Relaxed structures: LaBr3

In LaBr3, every Br atom was replaced by Cl or I. Each began in the structure of LaBr3, and the atoms and the lattice relaxed within its symmetry.

LaBr3 (P63/m), relaxed in PBE (VASP):
{"group": "P6_3/m", "cell": {"a": 8.14, "c": 4.498}, "sites": [["Br", "6h", 0.088, 0.3897, 0.75], ["La", "2c", "1/3", "2/3", 0.25]]}

LaCl3 (P63/m), relaxed in PBE (VASP):
{"group": "P6_3/m", "cell": {"a": 7.592, "c": 4.372}, "sites": [["Cl", "6h", 0.0865, 0.3914, 0.75], ["La", "2c", "1/3", "2/3", 0.25]]}

LaI3 (P63/m), relaxed in PBE (VASP):
{"group": "P6_3/m", "cell": {"a": 9.114, "c": 4.603}, "sites": [["I", "6h", 0.0942, 0.3927, 0.75], ["La", "2c", "1/3", "2/3", 0.25]]}

LaCl3 (P63/m), held on the lattice of LaBr3, relaxed in PBE (VASP):
{"group": "P6_3/m", "cell": {"a": 8.14, "c": 4.498}, "sites": [["Cl", "6h", 0.0955, 0.4163, 0.75], ["La", "2c", "1/3", "2/3", 0.25]]}
